Relaxed structures: MgZr2Mo

A uniaxial stress strained MgZr2Mo along [001]. Positive strain is tensile. The atoms and the rest of the lattice relaxed, so that the only stress is the imposed one.

MgZr2Mo (P4/mmm), relaxed in PBEsol (VASP):
{"group": "P4/mmm", "cell": {"a": 3.405, "c": 6.883}, "sites": [["Mg", "1a", 0, 0, 0], ["Mo", "1b", 0, 0, 0.5], ["Zr", "2h", 0.5, 0.5, 0.2806]]}

MgZr2Mo (P4/mmm), relaxed in SOGGA11 (VASP) (doubtful: it relaxed to a cell whose proportions differ from the given one's by over 8%):
{"group": "P4/mmm", "cell": {"a": 3.388, "c": 7.51}, "sites": [["Mg", "1a", 0, 0, 0], ["Mo", "1b", 0, 0, 0.5], ["Zr", "2h", 0.5, 0.5, 0.2971]]}

MgZr2Mo (P4/mmm), relaxed in r2SCAN+rVV10 (VASP):
{"group": "P4/mmm", "cell": {"a": 3.436, "c": 6.919}, "sites": [["Mg", "1a", 0, 0, 0], ["Mo", "1b", 0, 0, 0.5], ["Zr", "2h", 0.5, 0.5, 0.2801]]}

MgZr2Mo (P4/mmm), +0.75% uniaxial strain along [001], relaxed in r2SCAN (VASP):
{"group": "P4/mmm", "cell": {"a": 3.434, "c": 7.019}, "sites": [["Mg", "1a", 0, 0, 0], ["Mo", "1b", 0, 0, 0.5], ["Zr", "2h", 0.5, 0.5, 0.2822]]}

MgZr2Mo (P4/mmm), +0.75% uniaxial strain along [001], relaxed in PBEsol (VASP):
{"group": "P4/mmm", "cell": {"a": 3.398, "c": 6.934}, "sites": [["Mg", "1a", 0, 0, 0], ["Mo", "1b", 0, 0, 0.5], ["Zr", "2h", 0.5, 0.5, 0.2816]]}

MgZr2Mo (P4/mmm), +0.75% uniaxial strain along [001], relaxed in SOGGA11 (VASP) (doubtful: it relaxed to a cell whose proportions differ from the given one's by over 8%):
{"group": "P4/mmm", "cell": {"a": 3.382, "c": 7.567}, "sites": [["Mg", "1a", 0, 0, 0], ["Mo", "1b", 0, 0, 0.5], ["Zr", "2h", 0.5, 0.5, 0.2983]]}

MgZr2Mo (P4/mmm), +0.75% uniaxial strain along [001], relaxed in r2SCAN+rVV10 (VASP):
{"group": "P4/mmm", "cell": {"a": 3.429, "c": 6.972}, "sites": [["Mg", "1a", 0, 0, 0], ["Mo", "1b", 0, 0, 0.5], ["Zr", "2h", 0.5, 0.5, 0.2811]]}

MgZr2Mo (P4/mmm), +1.5% uniaxial strain along [001], relaxed in r2SCAN (VASP):
{"group": "P4/mmm", "cell": {"a": 3.427, "c": 7.071}, "sites": [["Mg", "1a", 0, 0, 0], ["Mo", "1b", 0, 0, 0.5], ["Zr", "2h", 0.5, 0.5, 0.2832]]}

MgZr2Mo (P4/mmm), +1.5% uniaxial strain along [001], relaxed in PBEsol (VASP):
{"group": "P4/mmm", "cell": {"a": 3.392, "c": 6.986}, "sites": [["Mg", "1a", 0, 0, 0], ["Mo", "1b", 0, 0, 0.5], ["Zr", "2h", 0.5, 0.5, 0.2826]]}

MgZr2Mo (P4/mmm), +1.5% uniaxial strain along [001], relaxed in SOGGA11 (VASP) (doubtful: it relaxed to a cell whose proportions differ from the given one's by over 8%):
{"group": "P4/mmm", "cell": {"a": 3.376, "c": 7.623}, "sites": [["Mg", "1a", 0, 0, 0], ["Mo", "1b", 0, 0, 0.5], ["Zr", "2h", 0.5, 0.5, 0.2995]]}

MgZr2Mo (P4/mmm), +1.5% uniaxial strain along [001], relaxed in r2SCAN+rVV10 (VASP):
{"group": "P4/mmm", "cell": {"a": 3.423, "c": 7.024}, "sites": [["Mg", "1a", 0, 0, 0], ["Mo", "1b", 0, 0, 0.5], ["Zr", "2h", 0.5, 0.5, 0.2822]]}

MgZr2Mo (P4/mmm), +2.25% uniaxial strain along [001], relaxed in r2SCAN (VASP):
{"group": "P4/mmm", "cell": {"a": 3.421, "c": 7.123}, "sites": [["Mg", "1a", 0, 0, 0], ["Mo", "1b", 0, 0, 0.5], ["Zr", "2h", 0.5, 0.5, 0.2843]]}

MgZr2Mo (P4/mmm), +2.25% uniaxial strain along [001], relaxed in PBEsol (VASP):
{"group": "P4/mmm", "cell": {"a": 3.386, "c": 7.037}, "sites": [["Mg", "1a", 0, 0, 0], ["Mo", "1b", 0, 0, 0.5], ["Zr", "2h", 0.5, 0.5, 0.2836]]}

MgZr2Mo (P4/mmm), +2.25% uniaxial strain along [001], relaxed in SOGGA11 (VASP) (doubtful: it relaxed to a cell whose proportions differ from the given one's by over 8%):
{"group": "P4/mmm", "cell": {"a": 3.37, "c": 7.68}, "sites": [["Mg", "1a", 0, 0, 0], ["Mo", "1b", 0, 0, 0.5], ["Zr", "2h", 0.5, 0.5, 0.3007]]}

MgZr2Mo (P4/mmm), +2.25% uniaxial strain along [001], relaxed in r2SCAN+rVV10 (VASP):
{"group": "P4/mmm", "cell": {"a": 3.417, "c": 7.075}, "sites": [["Mg", "1a", 0, 0, 0], ["Mo", "1b", 0, 0, 0.5], ["Zr", "2h", 0.5, 0.5, 0.2832]]}

MgZr2Mo (P4/mmm), +2.25% uniaxial strain along [001], other dimensions held, relaxed in r2SCAN (VASP):
{"group": "P4/mmm", "cell": {"a": 3.44, "c": 7.123}, "sites": [["Mg", "1a", 0, 0, 0], ["Mo", "1b", 0, 0, 0.5], ["Zr", "2h", 0.5, 0.5, 0.2846]]}

MgZr2Mo (P4/mmm), +2.25% uniaxial strain along [001], other dimensions held, relaxed in PBEsol (VASP):
{"group": "P4/mmm", "cell": {"a": 3.405, "c": 7.037}, "sites": [["Mg", "1a", 0, 0, 0], ["Mo", "1b", 0, 0, 0.5], ["Zr", "2h", 0.5, 0.5, 0.284]]}

MgZr2Mo (P4/mmm), +2.25% uniaxial strain along [001], other dimensions held, relaxed in SOGGA11 (VASP) (doubtful: it relaxed to a cell whose proportions differ from the given one's by over 8%):
{"group": "P4/mmm", "cell": {"a": 3.388, "c": 7.68}, "sites": [["Mg", "1a", 0, 0, 0], ["Mo", "1b", 0, 0, 0.5], ["Zr", "2h", 0.5, 0.5, 0.3011]]}

MgZr2Mo (P4/mmm), +2.25% uniaxial strain along [001], other dimensions held, relaxed in r2SCAN+rVV10 (VASP):
{"group": "P4/mmm", "cell": {"a": 3.435, "c": 7.075}, "sites": [["Mg", "1a", 0, 0, 0], ["Mo", "1b", 0, 0, 0.5], ["Zr", "2h", 0.5, 0.5, 0.2836]]}
